Relaxed structures: Ti2V2CN3

Films of Ti2V2CN3 with (11-20) faces were cut to different thicknesses. Each has the bulk's composition, and bare surfaces. Indices refer to the conventional cell of the ordered crystal (R-3m). The in-plane lattice was held at the bulk's, and all atoms relaxed.

Ti2V2CN3 (R-3m), relaxed in PBEsol:
{"group": "R-3m", "cell": {"a": 2.944, "c": 28.758}, "sites": [["C", "3b", 0, 0, 0.5], ["N", "3a", 0, 0, 0], ["N", "6c", 0, 0, 0.2533], ["Ti", "6c", 0, 0, 0.1236], ["V", "6c", 0, 0, 0.3734]]}

The (11-20) surface of Ti2V2CN3 (R-3m), 4.4 Å film, relaxed in r2SCAN:
24
Lattice="9.8017 0.0022 0 -0.8976 5.0552 0 0 0 15.9453" pbc="T T F"
C 4.901 0.001 6.399
N -0.449 2.528 6.516
N 2.119 1.142 6.557
Ti 5.832 1.959 6.562
Ti 3.072 3.098 6.562
N 6.785 3.915 6.557
V 8.51 0.807 6.787
V 0.394 4.251 6.787
N 0 0 7.973
Ti 3.567 0.563 7.973
N 7.07 1.374 7.973
V 0.986 1.803 7.973
C 4.452 2.529 7.973
V 7.919 3.254 7.973
N 1.834 3.684 7.973
Ti 5.337 4.494 7.973
V 8.51 0.807 9.158
V 0.394 4.251 9.158
N 2.119 1.142 9.389
Ti 5.832 1.959 9.384
N -0.449 2.528 9.429
Ti 3.072 3.098 9.384
N 6.785 3.915 9.389
C 4.901 0.001 9.546

The (11-20) surface of Ti2V2CN3 (R-3m), 4.4 Å film, relaxed in PBEsol:
24
Lattice="9.7357 0.0026 0 -0.8914 5.0202 0 0 0 15.9453" pbc="T T F"
C 4.868 0.001 6.41
N 2.106 1.131 6.543
N -0.446 2.51 6.51
N 6.739 3.892 6.543
Ti 5.82 1.963 6.574
Ti 3.024 3.06 6.574
V 8.444 0.766 6.768
V 0.401 4.257 6.768
N 0 0 7.973
Ti 3.548 0.56 7.973
N 7.054 1.351 7.973
V 0.951 1.799 7.973
C 4.422 2.511 7.973
V 7.893 3.224 7.973
N 1.79 3.671 7.973
Ti 5.297 4.462 7.973
V 8.444 0.766 9.178
V 0.401 4.257 9.178
N 2.106 1.131 9.402
Ti 5.82 1.963 9.372
N -0.446 2.51 9.435
Ti 3.024 3.06 9.372
N 6.739 3.892 9.402
C 4.868 0.001 9.536

The (11-20) surface of Ti2V2CN3 (R-3m), 5.9 Å film, relaxed in r2SCAN:
32
Lattice="9.8017 0.0022 0 -0.8976 5.0552 0 0 0 17.418" pbc="T T F"
C 4.901 0.001 6.428
N -0.449 2.528 6.426
N 2.112 1.223 6.558
Ti 5.869 1.908 6.592
Ti 3.035 3.149 6.592
N 6.792 3.834 6.558
V 8.571 0.794 6.79
V 0.333 4.264 6.79
Ti 3.539 0.617 7.845
V 0.86 1.836 7.805
V 8.044 3.221 7.805
Ti 5.365 4.44 7.845
C 4.452 2.529 7.865
N 0 0 8.005
N 7.161 1.341 7.965
N 1.743 3.716 7.965
N -0.449 2.528 9.413
N 2.192 1.189 9.453
N 6.712 3.869 9.453
C 4.901 0.001 9.553
V 8.493 0.694 9.613
Ti 5.814 1.913 9.573
Ti 3.09 3.145 9.573
V 0.411 4.364 9.613
V 0.782 1.736 10.628
V 8.122 3.321 10.628
Ti 3.484 0.621 10.826
Ti 5.42 4.436 10.826
N 7.241 1.306 10.86
N 1.663 3.751 10.86
N 0 0 10.992
C 4.452 2.529 10.99

The (11-20) surface of Ti2V2CN3 (R-3m), 5.9 Å film, relaxed in PBEsol:
32
Lattice="9.7357 0.0026 0 -0.8914 5.0202 0 0 0 17.418" pbc="T T F"
C 4.868 0.001 6.429
N -0.446 2.51 6.466
N 2.091 1.189 6.553
Ti 5.829 1.916 6.601
Ti 3.015 3.106 6.601
N 6.753 3.834 6.553
V 8.494 0.749 6.801
V 0.35 4.274 6.801
V 0.861 1.839 7.844
V 7.983 3.184 7.844
Ti 3.518 0.602 7.868
C 4.422 2.511 7.888
Ti 5.326 4.421 7.868
N 0 0 8.011
N 7.107 1.33 7.973
N 1.737 3.692 7.973
N 2.183 1.182 9.445
N -0.446 2.51 9.407
N 6.662 3.841 9.445
C 4.868 0.001 9.53
V 8.429 0.674 9.574
Ti 5.772 1.911 9.55
Ti 3.072 3.112 9.55
V 0.416 4.349 9.574
V 0.796 1.764 10.617
V 8.049 3.259 10.617
Ti 3.461 0.596 10.817
Ti 5.383 4.427 10.817
N 7.199 1.324 10.865
N 1.645 3.699 10.865
N 0 0 10.952
C 4.422 2.511 10.989

The (11-20) surface of Ti2V2CN3 (R-3m), 7.4 Å film, relaxed in r2SCAN:
40
Lattice="9.8017 0.0022 0 -0.8976 5.0552 0 0 0 18.8907" pbc="T T F"
C 4.901 0.001 6.398
N 2.096 1.19 6.549
N -0.449 2.528 6.459
N 6.808 3.867 6.549
Ti 5.854 1.909 6.569
Ti 3.05 3.149 6.569
V 8.56 0.781 6.768
V 0.344 4.276 6.768
V 0.913 1.877 7.786
V 7.991 3.181 7.786
Ti 3.553 0.591 7.877
N 7.15 1.319 7.945
C 4.452 2.529 7.883
N 1.754 3.739 7.945
Ti 5.351 4.467 7.877
N 0 0 8
C 4.901 0.001 9.445
V 8.511 0.823 9.445
N 2.134 1.216 9.445
Ti 5.812 1.934 9.445
N -0.449 2.528 9.445
Ti 3.092 3.123 9.445
N 6.77 3.841 9.445
V 0.393 4.235 9.445
N 0 0 10.89
N 7.15 1.319 10.946
N 1.754 3.739 10.946
Ti 3.553 0.591 11.014
C 4.452 2.529 11.008
Ti 5.351 4.467 11.014
V 0.913 1.877 11.105
V 7.991 3.181 11.105
V 8.56 0.781 12.122
V 0.344 4.276 12.122
N 2.096 1.19 12.341
Ti 5.854 1.909 12.322
Ti 3.05 3.149 12.322
N 6.808 3.867 12.341
N -0.449 2.528 12.432
C 4.901 0.001 12.493

The (11-20) surface of Ti2V2CN3 (R-3m), 7.4 Å film, relaxed in PBEsol:
40
Lattice="9.7357 0.0026 0 -0.8914 5.0202 0 0 0 18.8907" pbc="T T F"
C 4.868 0.001 6.414
N 2.081 1.161 6.538
N -0.446 2.51 6.495
N 6.764 3.861 6.538
Ti 5.825 1.918 6.585
Ti 3.02 3.104 6.585
V 8.483 0.727 6.783
V 0.361 4.296 6.783
V 0.906 1.882 7.809
V 7.938 3.141 7.809
Ti 3.529 0.58 7.888
C 4.422 2.511 7.898
Ti 5.315 4.442 7.888
N 0 0 8.022
N 7.102 1.309 7.958
N 1.742 3.714 7.958
C 4.868 0.001 9.445
V 8.437 0.804 9.445
N 2.109 1.204 9.445
Ti 5.777 1.921 9.445
N -0.446 2.51 9.445
Ti 3.067 3.101 9.445
N 6.736 3.819 9.445
V 0.407 4.218 9.445
N 0 0 10.868
N 7.102 1.309 10.932
N 1.742 3.714 10.932
Ti 3.529 0.58 11.002
C 4.422 2.511 10.992
Ti 5.315 4.442 11.002
V 0.906 1.882 11.081
V 7.938 3.141 11.081
V 8.483 0.727 12.107
V 0.361 4.296 12.107
Ti 5.825 1.918 12.306
Ti 3.02 3.104 12.306
N 2.081 1.161 12.353
N -0.446 2.51 12.395
N 6.764 3.861 12.353
C 4.868 0.001 12.477
